Orthorhombic CsRb3Pd2Bi2As2 from first principles

This crystal was built from Cs2PdBiAs (Amm2; itself made from Cs2PdBi2 by substitution) by replacing 75% of the Cs by Rb in an ordered pattern.

Method
We optimised the atoms and lattice with plane-wave PBE in VASP, keeping the symmetry. We then ran the hybrid HSE06@PBE (GPAW) on the result. For comparison we relaxed it with the machine-learned potential SevenNet-l3i5.

Computing times, on virtual CPUs of a shared server
Method | k-points | One run
PBE (VASP) | 4×4×4 | not given
HSE06@PBE (GPAW) | 2×2×2 | 94 s on 4 CPUs
SevenNet-l3i5 | n/a | under 1 s on 1 CPU
One run is the wall time to compute the 10-atom cell from scratch, at fixed geometry with those k-points, plus any analysis of its bands, orbitals and charges, which differs between methods.

Spin-orbit coupling is left out of the properties listed below, though the crystal holds Bi. In PBE, the conduction edge lies off the points of symmetry and was only roughly located, which at times puts the electron mass 10% or more off.

Structure
The crystal is orthorhombic (Amm2). Its primitive cell in extended XYZ format, in Å:
10
Lattice="6.5868 0 0 0 3.6544 7.6005 0 -3.6544 7.6005" pbc="T T T"
As 0 -2.445 9.138
As 0 2.445 9.138
Pd 5 0 15.191
Pd 1.587 0 15.191
Rb 0 0 6.469
Rb 0 0 12.043
Rb 3.293 0 2.9
Cs 3.293 0 9.217
Bi 3.293 -2.153 5.959
Bi 3.293 2.153 5.959

Properties
Band gap (eV): PBE gives 0.45, HSE06@PBE gives 1.00
Formation energy (eV/atom): PBE gives −0.443, SevenNet-l3i5 gives −0.460
Volume per atom (Å³): PBE gives 36.59, SevenNet-l3i5 gives 37.65
Harmonic-mean electron mass (m_e): PBE gives 0.227
Harmonic-mean hole mass (m_e): PBE gives 0.72

In PBE the gap is indirect. Local-orbital LDA in the program SIESTA disagrees on the volume per atom, giving 32.04 Å³.

Stability
At 0 K, SevenNet-l3i5 finds it unstable, with imaginary vibration at the zone centre (down to 35i cm⁻¹). Its PBE energy of mixing from Cs2PdBiAs and Rb2PdBiAs in the Amm2 structure is −5 meV/atom.